Tetragonal Cu4MnTe4 from first principles

Cu4MnTe4 was derived from Cu4MnSe4 (I-42m) by replacing Se by Te.

VASP relaxed the cell in r2SCAN, with PBE PAW potentials (Mn_pv, Cu, Te), a 500 eV cutoff, Gaussian smearing of 0.1 eV. A copy was also relaxed with PBEsol (VASP) and the machine-learned potential PET-OMat-S.

Computing times, on virtual CPUs of a shared Intel Xeon server
Method | k-points | One run
r2SCAN (VASP) | 7×7×7 | not given
r2SCAN (GPAW) | 7×7×7 | 4.9 min on 8 CPUs
PBEsol (VASP) | 7×7×7 | not given
TM (VASP) | 7×7×7 | not given
HSE06 (VASP) | 4×4×4 | not given
PET-OMat-S | n/a | under 1 s on 1 CPU
PBEsol+DMFT (w2dynamics) | 6×6×6 | not given
One run is the wall time to compute the 9-atom cell from scratch, at fixed geometry with those k-points, plus any analysis of its bands, orbitals and charges, which differs between methods. DMFT's k-points and times are for primitive cells, which can have fewer atoms, and one run covers its bands and all the iterations of its loop.

r2SCAN tends to overstate a metal's moments. The formation energy's elemental references include antiferromagnetic fcc Mn. The density of states is a broadened average over interpolated bands, and can be 20% or more from the value at the Fermi level itself. The spins were started parallel, and another order may lie lower.

Tetragonal, I-42m (No. 121), with a = 5.923 Å, c = 11.998 Å
Mn 2a (0, 0, 0)
Cu 4c (0, 1/2, 0), 4e (0, 0, 0.2314)
Te 8i (0.265, 0.265, 0.1273)

Property | Method and value
Formation energy (eV/atom) | r2SCAN gives −0.196, PBEsol gives −0.047, PET-OMat-S gives −0.095
Spin moment per atom (μB) | r2SCAN gives 0.41, PBEsol gives 0.35
Volume per atom (Å³) | r2SCAN gives 23.39, PBEsol gives 22.42, PET-OMat-S gives 23.69
Bulk modulus (GPa) | PET-OMat-S gives 51
Density of states within 0.4 eV of E_F (states/eV per atom) | r2SCAN gives 0.46, PBEsol gives 0.43

It has no band gap in r2SCAN, and the states at the Fermi level are mainly Cu d and Te p. Dynamical mean-field theory (PBEsol+DMFT in w2dynamics; U = 6 eV and J = 0.76 eV on Mn d; a static U of 2 eV on Te p) describes the paramagnet at 600 K. Such results depend on U and J, and some true Mott insulators stay metals. The paramagnet is a metal whose carriers scatter off the localised d electrons of Mn, so no mass enhancement is given. It has unscreened d moments of up to 3.8 μB.

At 0 K, PET-OMat-S finds no imaginary vibration in a supercell of 72 atoms.